Orthorhombic LaPtSnSi from first principles

LaPtSnSi was modelled from LaPtGeSi (Cmcm) by replacing Ge by Sn.

How was it computed?
We optimised the atoms and lattice with plane-wave r2SCAN in our DFT code, keeping the symmetry. For comparison we relaxed it with PBEsol (our DFT code), the machine-learned potential PET-OMat-S and BEEF-vdW (VASP).

Computing times, on virtual CPUs of a shared AMD EPYC server
Method | k-points | One run
r2SCAN (our DFT code) | 9×9×9 | 2 min on 1 CPU
r2SCAN (VASP) | 9×9×9 | not given
PBEsol (our DFT code) | 9×9×9 | 87 s on 1 CPU
BEEF-vdW (VASP) | 9×9×9 | not given
r2SCAN+SOC (our DFT code) | 9×9×9 | 8.7 min on 16 CPUs
HSE06 (our DFT code) | 7×7×7 | 60 s on 8 CPUs
PET-OMat-S | n/a | under 1 s on 1 CPU
One run is the wall time to compute the 8-atom cell from scratch, at fixed geometry with those k-points, plus any analysis of its bands, orbitals and charges, which differs between methods.

BEEF-vdW is a GGA with nonlocal correlation for dispersion forces, fitted with surface chemistry in mind. The density of states is a broadened average over interpolated bands, and can be 20% or more from the value at the Fermi level itself.

Where are the atoms?
{"space_group": "Cmcm (No. 63)", "abc_angstrom": [4.421, 18.317, 4.466], "angles": [90, 90, 90], "sites": [["Si", "4c", 0, 0.2505, 0.25], ["Sn", "4c", 0, 0.5459, 0.25], ["La", "4c", 0, 0.1203, 0.75], ["Pt", "4c", 0, 0.6926, 0.25]]}

What is known of its stability?
At 0 K, PBEsol finds a vibration that is very soft or unstable.

What does the calculation predict?
Property | Method and value
Formation energy (eV/atom) | r2SCAN gives −1.056, PBEsol gives −1.026, PET-OMat-S gives −0.985, BEEF-vdW gives −0.911
Volume per atom (Å³) | r2SCAN gives 22.60, PBEsol gives 22.01, PET-OMat-S gives 22.74, BEEF-vdW gives 23.14
Density of states at E_F (states/eV per atom) | r2SCAN gives 0.33, PBEsol gives 0.35, BEEF-vdW gives 0.37
Highest phonon at Γ (cm⁻¹) | PBEsol gives 342, PET-OMat-S gives 320

It has no band gap in r2SCAN. It has none in HSE06 either.